Relaxed structures: Na2GaAlO4

In Na2GaAlO4, every Na atom was replaced by Li or Ag. Each began in the structure of Na2GaAlO4, and the atoms and the lattice relaxed within its symmetry.

Na2GaAlO4 (C2/m), relaxed in rSCAN (VASP):
{"group": "C2/m", "cell": {"a": 10.691, "b": 2.918, "c": 5.066, "beta": 99.11}, "sites": [["Al", "2b", 0, 0.5, 0], ["Ga", "2c", 0, 0, 0.5], ["Na", "4i", 0.2492, 0.5, 0.7516], ["O", "4i", 0.0964, 0, 0.8745], ["O", "4i", 0.0982, 0.5, 0.3564]]}

Na2GaAlO4 (C2/m), relaxed in RPBE (SIESTA):
{"group": "C2/m", "cell": {"a": 11.06, "b": 2.995, "c": 5.199, "beta": 99.08}, "sites": [["Al", "2b", 0, 0.5, 0], ["Ga", "2c", 0, 0, 0.5], ["Na", "4i", 0.2476, 0.5, 0.7508], ["O", "4i", 0.0955, 0, 0.8757], ["O", "4i", 0.0974, 0.5, 0.3547]]}

Li2GaAlO4 (C2/m), relaxed in rSCAN (VASP):
{"group": "C2/m", "cell": {"a": 9.64, "b": 2.85, "c": 4.951, "beta": 99.74}, "sites": [["Al", "2b", 0, 0.5, 0], ["Ga", "2c", 0, 0, 0.5], ["Li", "4i", 0.2497, 0, 0.2458], ["O", "4i", 0.1089, 0, 0.8786], ["O", "4i", 0.1114, 0.5, 0.3598]]}

Li2GaAlO4 (C2/m), relaxed in RPBE (SIESTA):
{"group": "C2/m", "cell": {"a": 9.994, "b": 2.915, "c": 5.067, "beta": 99.64}, "sites": [["Al", "2b", 0, 0.5, 0], ["Ga", "2c", 0, 0, 0.5], ["Li", "4i", 0.2496, 0, 0.2452], ["O", "4i", 0.1079, 0, 0.8796], ["O", "4i", 0.1105, 0.5, 0.3582]]}

Ag2GaAlO4 (C2/m), unstable to distortion according to a learned potential, relaxed in rSCAN (VASP):
{"group": "C2/m", "cell": {"a": 11.842, "b": 2.892, "c": 5.077, "beta": 90.74}, "sites": [["Ag", "4i", 0.2491, 0.5, 0.7509], ["Al", "2b", 0, 0.5, 0], ["Ga", "2c", 0, 0, 0.5], ["O", "4i", 0.0841, 0, 0.8439], ["O", "4i", 0.0857, 0.5, 0.3239]]}

Ag2GaAlO4 (C2/m), unstable to distortion according to a learned potential, relaxed in RPBE (SIESTA):
{"group": "C2/m", "cell": {"a": 12.099, "b": 2.976, "c": 5.206, "beta": 92.85}, "sites": [["Ag", "4i", 0.2492, 0.5, 0.7512], ["Al", "2b", 0, 0.5, 0], ["Ga", "2c", 0, 0, 0.5], ["O", "4i", 0.084, 0, 0.8527], ["O", "4i", 0.0854, 0.5, 0.3296]]}

Ag2GaAlO4 (C2/m), held on the lattice of Na2GaAlO4, relaxed in PBEsol (VASP):
{"group": "C2/m", "cell": {"a": 10.784, "b": 2.931, "c": 5.087, "beta": 99.09}, "sites": [["Ag", "4i", 0.2477, 0.5, 0.7482], ["Al", "2b", 0, 0.5, 0], ["Ga", "2c", 0, 0, 0.5], ["O", "4i", 0.0889, 0, 0.8735], ["O", "4i", 0.0893, 0.5, 0.3528]]}

Ag2GaAlO4 (C2/m), held on the lattice of Na2GaAlO4, relaxed in rSCAN (VASP):
{"group": "C2/m", "cell": {"a": 10.688, "b": 2.918, "c": 5.065, "beta": 99.09}, "sites": [["Ag", "4i", 0.2475, 0.5, 0.7476], ["Al", "2b", 0, 0.5, 0], ["Ga", "2c", 0, 0, 0.5], ["O", "4i", 0.0887, 0, 0.8738], ["O", "4i", 0.0887, 0.5, 0.3517]]}

Ag2GaAlO4 (C2/m), held on the lattice of Na2GaAlO4, relaxed in RPBE (SIESTA):
{"group": "C2/m", "cell": {"a": 11.058, "b": 2.995, "c": 5.198, "beta": 99.06}, "sites": [["Ag", "4i", 0.2475, 0.5, 0.7486], ["Al", "2b", 0, 0.5, 0], ["Ga", "2c", 0, 0, 0.5], ["O", "4i", 0.0881, 0, 0.875], ["O", "4i", 0.0884, 0.5, 0.3505]]}
